Relaxed structures: Mg2AgGaS4

In Mg2AgGaS4, a fraction x of the S atoms was replaced by Se. Every composition used one cell of 8 atoms with 4 of these sites, and the atoms and the lattice relaxed.

Mg2AgGaS4 (I-42m), relaxed in HSE06 (VASP):
{"group": "I-42m", "cell": {"a": 5.735, "c": 10.774}, "sites": [["Ag", "2a", 0, 0, 0], ["Ga", "2b", 0, 0, 0.5], ["Mg", "4d", 0, 0.5, 0.25], ["S", "8i", 0.2282, 0.2282, 0.6241]]}

Mg2AgGaS4 (I-42m), relaxed in PBEsol (VASP):
{"group": "I-42m", "cell": {"a": 5.679, "c": 10.767}, "sites": [["Ag", "2a", 0, 0, 0], ["Ga", "2b", 0, 0, 0.5], ["Mg", "4d", 0, 0.5, 0.25], ["S", "8i", 0.2319, 0.2319, 0.6222]]}

Mg2AgGaS4 (I-42m), relaxed in LDA (GPAW):
{"group": "I-42m", "cell": {"a": 5.621, "c": 10.72}, "sites": [["Ag", "2a", 0, 0, 0], ["Ga", "2b", 0, 0, 0.5], ["Mg", "4d", 0, 0.5, 0.25], ["S", "8i", 0.2344, 0.2344, 0.6227]]}

Mg2AgGaS4 (I-42m), relaxed in r2SCAN+rVV10 (VASP):
{"group": "I-42m", "cell": {"a": 5.713, "c": 10.692}, "sites": [["Ag", "2a", 0, 0, 0], ["Ga", "2b", 0, 0, 0.5], ["Mg", "4d", 0, 0.5, 0.25], ["S", "8i", 0.2293, 0.2293, 0.6239]]}

Mg2AgGaSeS3 (Cm), relaxed in PBEsol (VASP):
{"group": "Cm", "cell": {"a": 8.143, "b": 8.118, "c": 6.778, "beta": 126.48}, "sites": [["Ag", "2a", 0.0027, 0, 0.9831], ["Ga", "2a", 0.493, 0, 0.999], ["Mg", "4b", 0.004, 0.2581, 0.5096], ["S", "2a", 0.3871, 0, 0.2439], ["S", "4b", 0.3753, 0.2299, 0.7555], ["Se", "2a", 0.3584, 0.5, 0.2438]]}

Mg2AgGaSe2S2 (Fmm2), relaxed in PBEsol (VASP):
{"group": "Fmm2", "cell": {"a": 8.192, "b": 8.246, "c": 11.062}, "sites": [["Ag", "4a", 0, 0, 0.0169], ["Ga", "4a", 0, 0, 0.5009], ["Mg", "8b", 0.25, 0.25, 0.2404], ["S", "8d", 0.2279, 0, 0.6223], ["Se", "8c", 0, 0.2397, 0.3784]]}

Mg2AgGaSe2S2 (Fmm2), relaxed in r2SCAN (VASP):
{"group": "Fmm2", "cell": {"a": 8.287, "b": 8.298, "c": 11.025}, "sites": [["Ag", "4a", 0, 0, 0.0153], ["Ga", "4a", 0, 0, 0.502], ["Mg", "8b", 0.25, 0.25, 0.2411], ["S", "8d", 0.2254, 0, 0.6238], ["Se", "8c", 0, 0.2359, 0.3765]]}

Mg2AgGaSe2S2 (Fmm2), relaxed in LDA (GPAW):
{"group": "Fmm2", "cell": {"a": 8.102, "b": 8.153, "c": 11.001}, "sites": [["Ag", "4a", 0, 0, 0.0171], ["Ga", "4a", 0, 0, 0.5], ["Mg", "8b", 0.25, 0.25, 0.2407], ["S", "8d", 0.2299, 0, 0.6227], ["Se", "8c", 0, 0.2417, 0.3781]]}

Mg2AgGaSe2S2 (Fmm2), relaxed in r2SCAN+rVV10 (VASP):
{"group": "Fmm2", "cell": {"a": 8.257, "b": 8.269, "c": 10.983}, "sites": [["Ag", "4a", 0, 0, 0.0164], ["Ga", "4a", 0, 0, 0.5015], ["Mg", "8b", 0.25, 0.25, 0.2409], ["S", "8d", 0.2255, 0, 0.6237], ["Se", "8c", 0, 0.2367, 0.3765]]}

Mg2AgGaSe3S (Cm), relaxed in PBEsol (VASP):
{"group": "Cm", "cell": {"a": 8.313, "b": 8.338, "c": 6.947, "beta": 126.28}, "sites": [["Ag", "2a", 0.0193, 0, 0.0162], ["Ga", "2a", 0.4943, 0, 0.001], ["Mg", "4b", 0.4943, 0.2417, 0.4906], ["S", "2a", 0.3917, 0, 0.2441], ["Se", "2a", 0.3545, 0.5, 0.2443], ["Se", "4b", 0.3758, 0.2373, 0.7566]]}

Mg2AgGaSe3S (Cm), relaxed in r2SCAN (VASP):
{"group": "Cm", "cell": {"a": 8.393, "b": 8.398, "c": 6.952, "beta": 126.57}, "sites": [["Ag", "2a", 0.0194, 0, 0.0151], ["Ga", "2a", 0.4946, 0, 0.0019], ["Mg", "4b", 0.4947, 0.2424, 0.4912], ["S", "2a", 0.3963, 0, 0.2481], ["Se", "2a", 0.3527, 0.5, 0.2464], ["Se", "4b", 0.3738, 0.2339, 0.7531]]}

Mg2AgGaSe4 (I-42m), relaxed in HSE06 (VASP):
{"group": "I-42m", "cell": {"a": 6.009, "c": 11.371}, "sites": [["Ag", "2a", 0, 0, 0], ["Ga", "2b", 0, 0, 0.5], ["Mg", "4d", 0, 0.5, 0.25], ["Se", "8i", 0.2314, 0.2314, 0.6235]]}

Mg2AgGaSe4 (I-42m), relaxed in PBEsol (VASP):
{"group": "I-42m", "cell": {"a": 5.956, "c": 11.367}, "sites": [["Ag", "2a", 0, 0, 0], ["Ga", "2b", 0, 0, 0.5], ["Mg", "4d", 0, 0.5, 0.25], ["Se", "8i", 0.235, 0.235, 0.6218]]}

Mg2AgGaSe4 (I-42m), relaxed in LDA (GPAW):
{"group": "I-42m", "cell": {"a": 5.886, "c": 11.288}, "sites": [["Ag", "2a", 0, 0, 0], ["Ga", "2b", 0, 0, 0.5], ["Mg", "4d", 0, 0.5, 0.25], ["Se", "8i", 0.2366, 0.2366, 0.622]]}

Mg2AgGaSe4 (I-42m), relaxed in r2SCAN+rVV10 (VASP):
{"group": "I-42m", "cell": {"a": 5.985, "c": 11.274}, "sites": [["Ag", "2a", 0, 0, 0], ["Ga", "2b", 0, 0, 0.5], ["Mg", "4d", 0, 0.5, 0.25], ["Se", "8i", 0.2323, 0.2323, 0.6234]]}
